TaV3O8 (Cmmm)

TaV3O8 was derived from TaNb3O8 (Cmmm; itself made from NbO2 by substitution) by replacing Nb by V.

How was it computed?
The geometry is from PBE (VASP, 520 eV cutoff) under symmetry constraints. Values from the machine-learned potential PET-OMat-S follow a separate relaxation.

Computing times, on virtual CPUs of a shared server
Method | k-points | One run
PBE (VASP) | 7×7×6 | 3.2 min on 6 CPUs
PET-OMat-S | n/a | under 1 s on 1 CPU
One run is the wall time to compute the 12-atom cell from scratch, at fixed geometry with those k-points, plus any analysis of its bands, orbitals and charges, which differs between methods.

The density of states is a broadened average over interpolated bands, and can be 20% or more from the value at the Fermi level itself. PBE often misses the gap of magnetic compounds like this one. The spins were started parallel, and another order may lie lower.

Where are the atoms?
Orthorhombic, Cmmm (No. 65), with a = 6.552 Å, b = 6.590 Å, c = 5.873 Å
O 4g (0.307, 0, 0), 8n (0, 0.202, 0.254), 4h (0.297, 0, 1/2)
V 4l (0, 1/2, 0.264), 2d (0, 0, 1/2)
Ta 2a (0, 0, 0)

What is known of its stability?
At 0 K, PET-OMat-S finds no imaginary vibration in a supercell of 48 atoms.

What does the calculation predict?
Formation energy (eV/atom): PBE gives −2.506
Spin moment per atom (μB): PBE gives 0.33
Volume per atom (Å³): PBE gives 10.57, PET-OMat-S gives 10.89
Bulk modulus (GPa): PET-OMat-S gives 221
Density of states within 0.4 eV of E_F (states/eV per atom): PBE gives 0.45

It has no band gap in PBE, and the states at the Fermi level are mainly V d.